Pd7Cu5 (C2/m)

The starting structure is a calculated one from the Alexandria database (agm003293199).

Our DFT code relaxed the cell in r2SCAN, with our DFT code's soft PAW datasets, plane waves to 500 eV, Gaussian smearing of 0.1 eV. That geometry also served for the hybrid HSE06 (our DFT code). A copy was also relaxed with PBEsol (our DFT code) and the machine-learned potential MACE-MPA-0.

Computing times, on virtual CPUs of a shared AMD EPYC server
Method | k-points | One run
r2SCAN (our DFT code) | 8×8×3 | 1.7 min on 1 CPU
r2SCAN (VASP) | 8×8×3 | not given
PBEsol (our DFT code) | 8×8×3 | 84 s on 1 CPU
r2SCAN-L (VASP) | 8×8×3 | not given
r2SCAN+SOC (our DFT code) | 8×8×3 | 90 s on 4 CPUs
HSE06 (our DFT code) | 8×8×3 | 3.2 min on 8 CPUs
HSE12s (our DFT code) | 8×8×3 | 79 s on 8 CPUs
MACE-MPA-0 | n/a | under 1 s on 1 CPU
One run is the wall time to compute the 12-atom cell from scratch, at fixed geometry with those k-points, plus any analysis of its bands, orbitals and charges, which differs between methods.

HSE06 tends to make a metal's bands too wide and its moments too large, so a GGA is often nearer to measurement. The density of states is a broadened average over interpolated bands, and can be 20% or more from the value at the Fermi level itself.

data_Pd7Cu5
_symmetry_space_group_name_H-M 'C2/m'
_symmetry_Int_Tables_number 12
_cell_length_a 7.276
_cell_length_b 4.293
_cell_length_c 10.459
_cell_angle_alpha 90
_cell_angle_beta 91.71
_cell_angle_gamma 90
loop_
_atom_site_label
_atom_site_fract_x
_atom_site_fract_y
_atom_site_fract_z
Cu1 0 0 0.5
Cu2 0.0027 0 0.2526
Cu3 0.6671 0 0.077
Pd1 0 0 0
Pd2 0.6694 0 0.3172
Pd3 0.3337 0 0.4257
Pd4 0.3347 0 0.1651

Formation energy (eV/atom): r2SCAN gives −0.073, PBEsol gives −0.051, MACE-MPA-0 gives −0.075
Volume per atom (Å³): r2SCAN gives 13.61, PBEsol gives 13.34, MACE-MPA-0 gives 14.18
Density of states within 0.4 eV of E_F (states/eV per atom): r2SCAN gives 0.98, HSE06 gives 0.56, PBEsol gives 1.07
Highest phonon at Γ (cm⁻¹): PBEsol gives 237, MACE-MPA-0 gives 211

It has no band gap in r2SCAN, and the states at the Fermi level are mainly Pd d and Cu d. It has none in HSE06 or HSE12s either.

At 0 K, PBEsol finds almost no stiffness against one strain.